Relaxed structures: In4GaP4Bi

Biaxial strain was applied to In4GaP4Bi in the (0001) plane. Positive strain is tensile. Indices refer to the conventional cell of the ordered crystal (R3m). The atoms and the rest of the lattice relaxed, so that the only stress is the imposed one.

In4GaP4Bi (R3m), -1% biaxial strain in the (0001) plane, relaxed in r2SCAN (VASP):
{"group": "R3m", "cell": {"a": 4.17, "c": 52.802}, "sites": [["Bi", "3a", 0, 0, 0.248], ["Ga", "3a", 0, 0, 0.4005], ["In", "3a", 0, 0, 0.006], ["In", "3a", 0, 0, 0.1929], ["In", "3a", 0, 0, 0.6083], ["In", "3a", 0, 0, 0.7948], ["P", "3a", 0, 0, 0.0545], ["P", "3a", 0, 0, 0.4454], ["P", "3a", 0, 0, 0.6561], ["P", "3a", 0, 0, 0.8435]]}

In4GaP4Bi (R3m), -1% biaxial strain in the (0001) plane, relaxed in PBEsol (VASP):
{"group": "R3m", "cell": {"a": 4.135, "c": 53.017}, "sites": [["Bi", "3a", 0, 0, 0.2476], ["Ga", "3a", 0, 0, 0.4005], ["In", "3a", 0, 0, 0.0066], ["In", "3a", 0, 0, 0.1923], ["In", "3a", 0, 0, 0.6091], ["In", "3a", 0, 0, 0.7946], ["P", "3a", 0, 0, 0.0546], ["P", "3a", 0, 0, 0.4452], ["P", "3a", 0, 0, 0.6565], ["P", "3a", 0, 0, 0.8429]]}

In4GaP4Bi (R3m), -2% biaxial strain in the (0001) plane, relaxed in r2SCAN (VASP):
{"group": "R3m", "cell": {"a": 4.127, "c": 53.235}, "sites": [["Bi", "3a", 0, 0, 0.7522], ["Ga", "3a", 0, 0, 0.5994], ["In", "3a", 0, 0, 0.2052], ["In", "3a", 0, 0, 0.3912], ["In", "3a", 0, 0, 0.8072], ["In", "3a", 0, 0, 0.9936], ["P", "3a", 0, 0, 0.1569], ["P", "3a", 0, 0, 0.3439], ["P", "3a", 0, 0, 0.5549], ["P", "3a", 0, 0, 0.9456]]}

In4GaP4Bi (R3m), -2% biaxial strain in the (0001) plane, relaxed in PBEsol (VASP):
{"group": "R3m", "cell": {"a": 4.094, "c": 53.376}, "sites": [["Bi", "3a", 0, 0, 0.2475], ["Ga", "3a", 0, 0, 0.4006], ["In", "3a", 0, 0, 0.0068], ["In", "3a", 0, 0, 0.1925], ["In", "3a", 0, 0, 0.6094], ["In", "3a", 0, 0, 0.7947], ["P", "3a", 0, 0, 0.0545], ["P", "3a", 0, 0, 0.4449], ["P", "3a", 0, 0, 0.6564], ["P", "3a", 0, 0, 0.8427]]}

In4GaP4Bi (R3m), -3% biaxial strain in the (0001) plane, relaxed in r2SCAN (VASP):
{"group": "R3m", "cell": {"a": 4.085, "c": 53.728}, "sites": [["Bi", "3a", 0, 0, 0.2475], ["Ga", "3a", 0, 0, 0.4007], ["In", "3a", 0, 0, 0.0068], ["In", "3a", 0, 0, 0.1927], ["In", "3a", 0, 0, 0.6094], ["In", "3a", 0, 0, 0.7948], ["P", "3a", 0, 0, 0.0544], ["P", "3a", 0, 0, 0.4448], ["P", "3a", 0, 0, 0.6562], ["P", "3a", 0, 0, 0.8426]]}

In4GaP4Bi (R3m), -3% biaxial strain in the (0001) plane, relaxed in PBEsol (VASP):
{"group": "R3m", "cell": {"a": 4.052, "c": 53.732}, "sites": [["Bi", "3a", 0, 0, 0.2473], ["Ga", "3a", 0, 0, 0.4007], ["In", "3a", 0, 0, 0.007], ["In", "3a", 0, 0, 0.1927], ["In", "3a", 0, 0, 0.6096], ["In", "3a", 0, 0, 0.7949], ["P", "3a", 0, 0, 0.0544], ["P", "3a", 0, 0, 0.4447], ["P", "3a", 0, 0, 0.6562], ["P", "3a", 0, 0, 0.8424]]}

In4GaP4Bi (R3m), -3% biaxial strain in the (0001) plane, other dimensions held, relaxed in r2SCAN (VASP):
{"group": "R3m", "cell": {"a": 4.085, "c": 52.414}, "sites": [["Bi", "3a", 0, 0, 0.2476], ["Ga", "3a", 0, 0, 0.4005], ["In", "3a", 0, 0, 0.0064], ["In", "3a", 0, 0, 0.193], ["In", "3a", 0, 0, 0.6086], ["In", "3a", 0, 0, 0.7949], ["P", "3a", 0, 0, 0.0546], ["P", "3a", 0, 0, 0.4452], ["P", "3a", 0, 0, 0.6561], ["P", "3a", 0, 0, 0.8432]]}

In4GaP4Bi (R3m), -3% biaxial strain in the (0001) plane, other dimensions held, relaxed in PBEsol (VASP):
{"group": "R3m", "cell": {"a": 4.052, "c": 52.591}, "sites": [["Bi", "3a", 0, 0, 0.2472], ["Ga", "3a", 0, 0, 0.4005], ["In", "3a", 0, 0, 0.0069], ["In", "3a", 0, 0, 0.1925], ["In", "3a", 0, 0, 0.6093], ["In", "3a", 0, 0, 0.7947], ["P", "3a", 0, 0, 0.0547], ["P", "3a", 0, 0, 0.4449], ["P", "3a", 0, 0, 0.6564], ["P", "3a", 0, 0, 0.8427]]}
